Relaxed structures: Au3Sn

Hydrostatic pressure was applied to Au3Sn. The atoms and the lattice relaxed at each pressure.

Au3Sn (P-6m2), at 2.5 GPa, relaxed in LDA (GPAW):
{"group": "P-6m2", "cell": {"a": 2.986, "c": 9.416}, "sites": [["Au", "1b", 0, 0, 0.5], ["Au", "2i", "2/3", "1/3", 0.259], ["Sn", "1a", 0, 0, 0]]}

Au3Sn (P-6m2), at 5 GPa, relaxed in LDA (GPAW):
{"group": "P-6m2", "cell": {"a": 2.969, "c": 9.374}, "sites": [["Au", "1b", 0, 0, 0.5], ["Au", "2i", "2/3", "1/3", 0.2583], ["Sn", "1a", 0, 0, 0]]}

Au3Sn (P-6m2), at 7.5 GPa, relaxed in LDA (GPAW):
{"group": "P-6m2", "cell": {"a": 2.953, "c": 9.334}, "sites": [["Au", "1b", 0, 0, 0.5], ["Au", "2i", "2/3", "1/3", 0.2576], ["Sn", "1a", 0, 0, 0]]}

Au3Sn (P-6m2), at 10 GPa, relaxed in LDA (GPAW):
{"group": "P-6m2", "cell": {"a": 2.938, "c": 9.298}, "sites": [["Au", "1b", 0, 0, 0.5], ["Au", "2i", "2/3", "1/3", 0.2571], ["Sn", "1a", 0, 0, 0]]}
